Relaxed structures: Ge5C

One point defect at a time was put into Ge5C: Ge vacancy (site 1 of 3); Ge vacancy (site 2 of 3); H interstitial. The perfect cell has 30 atoms. Its lattice was held, and the atoms relaxed.

A neutral Ge vacancy (site 1 of 3) in Ge5C (I-4m2), 30-atom cell, relaxed in PBEsol (GPAW):
{"group": "I-4", "cell": {"a": 8.379, "c": 16.151}, "sites": [["C", "2d", 0, 0.5, 0.75], ["C", "8g", 0.1061, 0.7962, 0.2523], ["Ge", "4e", 0, 0, 0.3173], ["Ge", "4f", 0, 0.5, 0.0902], ["Ge", "8g", 0.0727, 0.856, 0.9118], ["Ge", "8g", 0.087, 0.7876, 0.5906], ["Ge", "8g", 0.095, 0.297, 0.8145], ["Ge", "8g", 0.0962, 0.2947, 0.1843], ["Ge", "8g", 0.1341, 0.308, 0.5016]]}

A neutral Ge vacancy (site 2 of 3) in Ge5C (I-4m2), 30-atom cell, relaxed in PBEsol (GPAW):
29
Lattice="-3.7474 -7.4949 0 7.4949 -3.7474 0 -1.8737 5.6211 8.0755" pbc="T T T"
Ge 3.783 -7.631 0.027
Ge -0.036 -7.359 0.027
Ge 5.676 -3.795 1.423
Ge 1.819 -3.7 1.423
Ge -1.953 -7.49 1.482
Ge 1.874 -7.495 1.494
Ge -1.794 -3.752 1.482
Ge -1.874 -5.621 3.031
Ge 1.828 -5.561 2.962
Ge -1.946 -1.881 3.023
Ge 1.946 -1.866 3.023
Ge 5.667 -1.933 2.962
C 0.005 -5.618 4.053
C 3.676 -5.579 4.051
C 0 -1.874 4.071
C 3.819 -1.916 4.051
C -0.005 1.87 4.053
Ge -0.095 -3.753 5.108
Ge -4.15 -3.722 5.086
Ge 3.747 -3.747 5.113
Ge 0.095 0.006 5.108
Ge 4.15 -0.025 5.086
Ge 1.821 -3.99 6.64
Ge -2.112 -3.674 6.577
Ge 2.112 -0.074 6.577
Ge -1.821 0.243 6.64
Ge -1.886 2.399 7.979
Ge -1.861 5.096 7.979
Ge 1.874 1.874 8.052

A neutral H interstitial in Ge5C (I-4m2), 30-atom cell, relaxed in PBEsol (GPAW):
31
Lattice="-3.7474 -7.4949 0 7.4949 -3.7474 0 -1.8737 5.6211 8.0755" pbc="T T T"
Ge 3.751 -3.738 0.002
Ge 7.413 -3.75 0.103
Ge 1.922 -7.514 1.357
Ge -1.873 -3.759 1.421
Ge -1.879 -7.478 1.463
Ge 1.903 -3.701 1.505
Ge 5.526 -3.748 1.61
Ge 1.893 -5.662 2.912
Ge -1.893 -5.597 2.96
Ge -1.871 -1.956 2.994
Ge 1.922 -1.798 3.023
Ge 5.604 -1.783 2.993
C 3.736 -5.979 4.007
C 0.011 -5.411 3.97
C 0.02 -1.844 4.03
C 3.783 -1.308 3.975
C -0.013 1.793 4.024
H 3.8 -1.988 4.853
Ge 3.707 -4.239 4.98
Ge 3.763 0.39 5.048
Ge -3.771 -3.945 5.094
Ge 0.031 -3.653 5.051
Ge -0.026 -0.022 5.051
Ge -1.936 -0.049 6.515
Ge 1.88 0.064 6.533
Ge 1.906 -3.852 6.557
Ge -1.862 -3.766 6.554
Ge -1.898 3.79 6.618
Ge 1.938 -1.88 7.934
Ge -1.89 -1.897 8.04
Ge -1.869 1.835 8.033
